Relaxed structures: Hg3Zn3SSe5

Biaxial strain was applied to Hg3Zn3SSe5 in the (0001) plane. Positive strain is tensile. Indices refer to the conventional cell of the ordered crystal (P3m1). The atoms and the rest of the lattice relaxed, so that the only stress is the imposed one.

Hg3Zn3SSe5 (P3m1), relaxed in r2SCAN (VASP):
{"group": "P3m1", "cell": {"a": 4.138, "c": 20.657}, "sites": [["Hg", "1b", "1/3", "2/3", 0.6755], ["Hg", "1c", "2/3", "1/3", 0.4936], ["Hg", "1c", "2/3", "1/3", 0.8436], ["S", "1b", "1/3", "2/3", 0.7981], ["Se", "1b", "1/3", "2/3", 0.1283], ["Se", "1b", "1/3", "2/3", 0.4393], ["Se", "1c", "2/3", "1/3", 0.2843], ["Se", "1c", "2/3", "1/3", 0.621], ["Se", "1c", "2/3", "1/3", 0.9726], ["Zn", "1b", "1/3", "2/3", 0.0093], ["Zn", "1b", "1/3", "2/3", 0.3207], ["Zn", "1c", "2/3", "1/3", 0.1655]]}

Hg3Zn3SSe5 (P3m1), relaxed in GAM (VASP):
{"group": "P3m1", "cell": {"a": 4.276, "c": 21.238}, "sites": [["Hg", "1b", "1/3", "2/3", 0.6755], ["Hg", "1c", "2/3", "1/3", 0.4937], ["Hg", "1c", "2/3", "1/3", 0.8422], ["S", "1b", "1/3", "2/3", 0.7982], ["Se", "1b", "1/3", "2/3", 0.1277], ["Se", "1b", "1/3", "2/3", 0.4407], ["Se", "1c", "2/3", "1/3", 0.2844], ["Se", "1c", "2/3", "1/3", 0.6223], ["Se", "1c", "2/3", "1/3", 0.9715], ["Zn", "1b", "1/3", "2/3", 0.0086], ["Zn", "1b", "1/3", "2/3", 0.3216], ["Zn", "1c", "2/3", "1/3", 0.1653]]}

Hg3Zn3SSe5 (P3m1), +1.2% biaxial strain in the (0001) plane, relaxed in r2SCAN (VASP):
{"group": "P3m1", "cell": {"a": 4.188, "c": 20.469}, "sites": [["Hg", "1b", "1/3", "2/3", 0.6746], ["Hg", "1c", "2/3", "1/3", 0.493], ["Hg", "1c", "2/3", "1/3", 0.8423], ["S", "1b", "1/3", "2/3", 0.7989], ["Se", "1b", "1/3", "2/3", 0.1286], ["Se", "1b", "1/3", "2/3", 0.4406], ["Se", "1c", "2/3", "1/3", 0.2851], ["Se", "1c", "2/3", "1/3", 0.6222], ["Se", "1c", "2/3", "1/3", 0.9728], ["Zn", "1b", "1/3", "2/3", 0.0082], ["Zn", "1b", "1/3", "2/3", 0.3206], ["Zn", "1c", "2/3", "1/3", 0.1649]]}

Hg3Zn3SSe5 (P3m1), +1.2% biaxial strain in the (0001) plane, relaxed in PBEsol (GPAW):
{"group": "P3m1", "cell": {"a": 4.159, "c": 20.332}, "sites": [["Hg", "1b", "1/3", "2/3", 0.6747], ["Hg", "1c", "2/3", "1/3", 0.4929], ["Hg", "1c", "2/3", "1/3", 0.8422], ["S", "1b", "1/3", "2/3", 0.7987], ["Se", "1b", "1/3", "2/3", 0.1289], ["Se", "1b", "1/3", "2/3", 0.4407], ["Se", "1c", "2/3", "1/3", 0.2853], ["Se", "1c", "2/3", "1/3", 0.622], ["Se", "1c", "2/3", "1/3", 0.9728], ["Zn", "1b", "1/3", "2/3", 0.0083], ["Zn", "1b", "1/3", "2/3", 0.3204], ["Zn", "1c", "2/3", "1/3", 0.1648]]}

Hg3Zn3SSe5 (P3m1), +1.2% biaxial strain in the (0001) plane, relaxed in GAM (VASP):
{"group": "P3m1", "cell": {"a": 4.327, "c": 21.095}, "sites": [["Hg", "1b", "1/3", "2/3", 0.6746], ["Hg", "1c", "2/3", "1/3", 0.4931], ["Hg", "1c", "2/3", "1/3", 0.8413], ["S", "1b", "1/3", "2/3", 0.7984], ["Se", "1b", "1/3", "2/3", 0.1281], ["Se", "1b", "1/3", "2/3", 0.4416], ["Se", "1c", "2/3", "1/3", 0.2851], ["Se", "1c", "2/3", "1/3", 0.6228], ["Se", "1c", "2/3", "1/3", 0.9716], ["Zn", "1b", "1/3", "2/3", 0.0083], ["Zn", "1b", "1/3", "2/3", 0.3217], ["Zn", "1c", "2/3", "1/3", 0.1652]]}

Hg3Zn3SSe5 (P3m1), +2.4% biaxial strain in the (0001) plane, relaxed in r2SCAN (VASP):
{"group": "P3m1", "cell": {"a": 4.238, "c": 20.29}, "sites": [["Hg", "1b", "1/3", "2/3", 0.6736], ["Hg", "1c", "2/3", "1/3", 0.4922], ["Hg", "1c", "2/3", "1/3", 0.8411], ["S", "1b", "1/3", "2/3", 0.7995], ["Se", "1b", "1/3", "2/3", 0.1291], ["Se", "1b", "1/3", "2/3", 0.4417], ["Se", "1c", "2/3", "1/3", 0.2858], ["Se", "1c", "2/3", "1/3", 0.6231], ["Se", "1c", "2/3", "1/3", 0.9731], ["Zn", "1b", "1/3", "2/3", 0.0077], ["Zn", "1b", "1/3", "2/3", 0.3205], ["Zn", "1c", "2/3", "1/3", 0.1643]]}

Hg3Zn3SSe5 (P3m1), +2.4% biaxial strain in the (0001) plane, relaxed in PBEsol (GPAW):
{"group": "P3m1", "cell": {"a": 4.209, "c": 20.152}, "sites": [["Hg", "1b", "1/3", "2/3", 0.6736], ["Hg", "1c", "2/3", "1/3", 0.492], ["Hg", "1c", "2/3", "1/3", 0.841], ["S", "1b", "1/3", "2/3", 0.7993], ["Se", "1b", "1/3", "2/3", 0.1295], ["Se", "1b", "1/3", "2/3", 0.4419], ["Se", "1c", "2/3", "1/3", 0.2862], ["Se", "1c", "2/3", "1/3", 0.6228], ["Se", "1c", "2/3", "1/3", 0.9731], ["Zn", "1b", "1/3", "2/3", 0.0077], ["Zn", "1b", "1/3", "2/3", 0.3203], ["Zn", "1c", "2/3", "1/3", 0.1644]]}

Hg3Zn3SSe5 (P3m1), +2.4% biaxial strain in the (0001) plane, relaxed in GAM (VASP):
{"group": "P3m1", "cell": {"a": 4.378, "c": 20.956}, "sites": [["Hg", "1b", "1/3", "2/3", 0.6738], ["Hg", "1c", "2/3", "1/3", 0.4926], ["Hg", "1c", "2/3", "1/3", 0.8404], ["S", "1b", "1/3", "2/3", 0.7986], ["Se", "1b", "1/3", "2/3", 0.1284], ["Se", "1b", "1/3", "2/3", 0.4424], ["Se", "1c", "2/3", "1/3", 0.2857], ["Se", "1c", "2/3", "1/3", 0.6234], ["Se", "1c", "2/3", "1/3", 0.9717], ["Zn", "1b", "1/3", "2/3", 0.0079], ["Zn", "1b", "1/3", "2/3", 0.3217], ["Zn", "1c", "2/3", "1/3", 0.1651]]}

Hg3Zn3SSe5 (P3m1), +3.6% biaxial strain in the (0001) plane, relaxed in r2SCAN (VASP):
{"group": "P3m1", "cell": {"a": 4.288, "c": 20.123}, "sites": [["Hg", "1b", "1/3", "2/3", 0.6724], ["Hg", "1c", "2/3", "1/3", 0.4914], ["Hg", "1c", "2/3", "1/3", 0.8399], ["S", "1b", "1/3", "2/3", 0.7998], ["Se", "1b", "1/3", "2/3", 0.1297], ["Se", "1b", "1/3", "2/3", 0.4428], ["Se", "1c", "2/3", "1/3", 0.2867], ["Se", "1c", "2/3", "1/3", 0.6238], ["Se", "1c", "2/3", "1/3", 0.9734], ["Zn", "1b", "1/3", "2/3", 0.0073], ["Zn", "1b", "1/3", "2/3", 0.3205], ["Zn", "1c", "2/3", "1/3", 0.1642]]}

Hg3Zn3SSe5 (P3m1), +3.6% biaxial strain in the (0001) plane, relaxed in PBEsol (GPAW):
{"group": "P3m1", "cell": {"a": 4.258, "c": 19.973}, "sites": [["Hg", "1b", "1/3", "2/3", 0.6725], ["Hg", "1c", "2/3", "1/3", 0.4912], ["Hg", "1c", "2/3", "1/3", 0.8398], ["S", "1b", "1/3", "2/3", 0.7998], ["Se", "1b", "1/3", "2/3", 0.1301], ["Se", "1b", "1/3", "2/3", 0.443], ["Se", "1c", "2/3", "1/3", 0.287], ["Se", "1c", "2/3", "1/3", 0.6237], ["Se", "1c", "2/3", "1/3", 0.9735], ["Zn", "1b", "1/3", "2/3", 0.0071], ["Zn", "1b", "1/3", "2/3", 0.3201], ["Zn", "1c", "2/3", "1/3", 0.164]]}

Hg3Zn3SSe5 (P3m1), +3.6% biaxial strain in the (0001) plane, relaxed in GAM (VASP):
{"group": "P3m1", "cell": {"a": 4.429, "c": 20.817}, "sites": [["Hg", "1b", "1/3", "2/3", 0.6726], ["Hg", "1c", "2/3", "1/3", 0.492], ["Hg", "1c", "2/3", "1/3", 0.8396], ["S", "1b", "1/3", "2/3", 0.7982], ["Se", "1b", "1/3", "2/3", 0.1289], ["Se", "1b", "1/3", "2/3", 0.4431], ["Se", "1c", "2/3", "1/3", 0.2864], ["Se", "1c", "2/3", "1/3", 0.6236], ["Se", "1c", "2/3", "1/3", 0.9718], ["Zn", "1b", "1/3", "2/3", 0.0078], ["Zn", "1b", "1/3", "2/3", 0.322], ["Zn", "1c", "2/3", "1/3", 0.1655]]}

Hg3Zn3SSe5 (P3m1), +3.6% biaxial strain in the (0001) plane, other dimensions held, relaxed in r2SCAN (VASP):
{"group": "P3m1", "cell": {"a": 4.288, "c": 20.657}, "sites": [["Hg", "1b", "1/3", "2/3", 0.673], ["Hg", "1c", "2/3", "1/3", 0.4922], ["Hg", "1c", "2/3", "1/3", 0.8408], ["S", "1b", "1/3", "2/3", 0.7983], ["Se", "1b", "1/3", "2/3", 0.129], ["Se", "1b", "1/3", "2/3", 0.442], ["Se", "1c", "2/3", "1/3", 0.286], ["Se", "1c", "2/3", "1/3", 0.6226], ["Se", "1c", "2/3", "1/3", 0.9723], ["Zn", "1b", "1/3", "2/3", 0.0082], ["Zn", "1b", "1/3", "2/3", 0.3218], ["Zn", "1c", "2/3", "1/3", 0.1655]]}

Hg3Zn3SSe5 (P3m1), +3.6% biaxial strain in the (0001) plane, other dimensions held, relaxed in PBEsol (GPAW):
{"group": "P3m1", "cell": {"a": 4.258, "c": 20.517}, "sites": [["Hg", "1b", "1/3", "2/3", 0.6734], ["Hg", "1c", "2/3", "1/3", 0.4923], ["Hg", "1c", "2/3", "1/3", 0.8408], ["S", "1b", "1/3", "2/3", 0.7985], ["Se", "1b", "1/3", "2/3", 0.1291], ["Se", "1b", "1/3", "2/3", 0.4423], ["Se", "1c", "2/3", "1/3", 0.2861], ["Se", "1c", "2/3", "1/3", 0.6227], ["Se", "1c", "2/3", "1/3", 0.9723], ["Zn", "1b", "1/3", "2/3", 0.0081], ["Zn", "1b", "1/3", "2/3", 0.3213], ["Zn", "1c", "2/3", "1/3", 0.165]]}

Hg3Zn3SSe5 (P3m1), +3.6% biaxial strain in the (0001) plane, other dimensions held, relaxed in GAM (VASP):
{"group": "P3m1", "cell": {"a": 4.429, "c": 21.242}, "sites": [["Hg", "1b", "1/3", "2/3", 0.6736], ["Hg", "1c", "2/3", "1/3", 0.4926], ["Hg", "1c", "2/3", "1/3", 0.8403], ["S", "1b", "1/3", "2/3", 0.798], ["Se", "1b", "1/3", "2/3", 0.1282], ["Se", "1b", "1/3", "2/3", 0.4427], ["Se", "1c", "2/3", "1/3", 0.2856], ["Se", "1c", "2/3", "1/3", 0.6232], ["Se", "1c", "2/3", "1/3", 0.9713], ["Zn", "1b", "1/3", "2/3", 0.0082], ["Zn", "1b", "1/3", "2/3", 0.3226], ["Zn", "1c", "2/3", "1/3", 0.1655]]}
